Relaxed structures: TaTiAl10

Biaxial strain was applied to TaTiAl10 in the (11-20) plane. Positive strain is tensile. The atoms and the rest of the lattice relaxed, so that the only stress is the imposed one.

TaTiAl10 (R-3), relaxed in r2SCAN (VASP):
{"group": "R-3", "cell": {"a": 4.988, "c": 26.597}, "sites": [["Al", "6c", 0, 0, 0.1698], ["Al", "6c", 0, 0, 0.3307], ["Al", "18f", 0.0004, 0.3436, 0.2498], ["Ta", "3a", 0, 0, 0], ["Ti", "3b", 0, 0, 0.5]]}

TaTiAl10 (R-3), relaxed in PBEsol (VASP):
{"group": "R-3", "cell": {"a": 5.003, "c": 26.569}, "sites": [["Al", "6c", 0, 0, 0.1701], ["Al", "6c", 0, 0, 0.3304], ["Al", "18f", 0.0005, 0.6541, 0.2497], ["Ta", "3a", 0, 0, 0], ["Ti", "3b", 0, 0, 0.5]]}

TaTiAl10 (R-3), -0.5% biaxial strain in the (11-20) plane, relaxed in r2SCAN (VASP):
{"group": "P-1", "cell": {"a": 4.973, "b": 4.974, "c": 9.275, "alpha": 74.52, "beta": 74.52, "gamma": 60.42}, "sites": [["Al", "2i", 0.0927, 0.4082, 0.7493], ["Al", "2i", 0.1685, 0.1698, 0.4907], ["Al", "2i", 0.2529, 0.9044, 0.2501], ["Al", "2i", 0.3305, 0.3313, 0.0079], ["Al", "2i", 0.4053, 0.7523, 0.7488], ["Ta", "1a", 0, 0, 0], ["Ti", "1h", 0.5, 0.5, 0.5]]}

TaTiAl10 (R-3), -0.5% biaxial strain in the (11-20) plane, relaxed in PBEsol (VASP):
{"group": "P-1", "cell": {"a": 4.988, "b": 4.988, "c": 9.269, "alpha": 74.46, "beta": 74.46, "gamma": 60.42}, "sites": [["Al", "2i", 0.0985, 0.7472, 0.7497], ["Al", "2i", 0.1701, 0.169, 0.4898], ["Al", "2i", 0.2479, 0.5973, 0.2514], ["Al", "2i", 0.3309, 0.3301, 0.0089], ["Al", "2i", 0.4054, 0.0958, 0.7491], ["Ta", "1a", 0, 0, 0], ["Ti", "1h", 0.5, 0.5, 0.5]]}

TaTiAl10 (R-3), -1% biaxial strain in the (11-20) plane, relaxed in r2SCAN (VASP):
{"group": "P-1", "cell": {"a": 4.959, "b": 4.959, "c": 9.229, "alpha": 74.55, "beta": 74.55, "gamma": 60.84}, "sites": [["Al", "2i", 0.0973, 0.7447, 0.7503], ["Al", "2i", 0.1699, 0.1674, 0.4908], ["Al", "2i", 0.2452, 0.5963, 0.2518], ["Al", "2i", 0.3318, 0.3302, 0.0079], ["Al", "2i", 0.4094, 0.0917, 0.7492], ["Ta", "1a", 0, 0, 0], ["Ti", "1h", 0.5, 0.5, 0.5]]}

TaTiAl10 (R-3), -1% biaxial strain in the (11-20) plane, relaxed in PBEsol (VASP):
{"group": "P-1", "cell": {"a": 4.973, "b": 4.974, "c": 9.222, "alpha": 74.49, "beta": 74.49, "gamma": 60.84}, "sites": [["Al", "2i", 0.1002, 0.7448, 0.75], ["Al", "2i", 0.1703, 0.168, 0.4898], ["Al", "2i", 0.2455, 0.5989, 0.2519], ["Al", "2i", 0.3314, 0.3298, 0.009], ["Al", "2i", 0.4064, 0.0949, 0.749], ["Ta", "1a", 0, 0, 0], ["Ti", "1h", 0.5, 0.5, 0.5]]}

TaTiAl10 (R-3), -1.5% biaxial strain in the (11-20) plane, relaxed in r2SCAN (VASP):
{"group": "P-1", "cell": {"a": 4.944, "b": 4.945, "c": 9.182, "alpha": 74.58, "beta": 74.59, "gamma": 61.26}, "sites": [["Al", "2i", 0.0989, 0.7423, 0.7507], ["Al", "2i", 0.1702, 0.1663, 0.4908], ["Al", "2i", 0.2428, 0.5979, 0.2523], ["Al", "2i", 0.3324, 0.33, 0.0079], ["Al", "2i", 0.4105, 0.0907, 0.7492], ["Ta", "1a", 0, 0, 0], ["Ti", "1h", 0.5, 0.5, 0.5]]}

TaTiAl10 (R-3), -1.5% biaxial strain in the (11-20) plane, relaxed in PBEsol (VASP):
{"group": "P-1", "cell": {"a": 4.959, "b": 4.96, "c": 9.176, "alpha": 74.52, "beta": 74.53, "gamma": 61.26}, "sites": [["Al", "2i", 0.1018, 0.7424, 0.7504], ["Al", "2i", 0.1705, 0.1671, 0.4898], ["Al", "2i", 0.2432, 0.6005, 0.2525], ["Al", "2i", 0.3319, 0.3295, 0.009], ["Al", "2i", 0.4074, 0.0941, 0.7489], ["Ta", "1a", 0, 0, 0], ["Ti", "1h", 0.5, 0.5, 0.5]]}

TaTiAl10 (R-3), -1.5% biaxial strain in the (11-20) plane, other dimensions held, relaxed in r2SCAN (VASP):
{"group": "P-1", "cell": {"a": 4.932, "b": 4.932, "c": 9.182, "alpha": 74.54, "beta": 74.54, "gamma": 60.75}, "sites": [["Al", "2i", 0.091, 0.4103, 0.7491], ["Al", "2i", 0.1675, 0.1696, 0.4912], ["Al", "2i", 0.2551, 0.9036, 0.2499], ["Al", "2i", 0.3305, 0.3318, 0.0076], ["Al", "2i", 0.4048, 0.7542, 0.7482], ["Ta", "1a", 0, 0, 0], ["Ti", "1h", 0.5, 0.5, 0.5]]}

TaTiAl10 (R-3), -1.5% biaxial strain in the (11-20) plane, other dimensions held, relaxed in PBEsol (VASP):
{"group": "P-1", "cell": {"a": 4.946, "b": 4.946, "c": 9.176, "alpha": 74.49, "beta": 74.49, "gamma": 60.75}, "sites": [["Al", "2i", 0.0941, 0.4074, 0.7489], ["Al", "2i", 0.1681, 0.17, 0.4903], ["Al", "2i", 0.2549, 0.9009, 0.2502], ["Al", "2i", 0.33, 0.3314, 0.0086], ["Al", "2i", 0.4024, 0.7539, 0.7481], ["Ta", "1a", 0, 0, 0], ["Ti", "1h", 0.5, 0.5, 0.5]]}
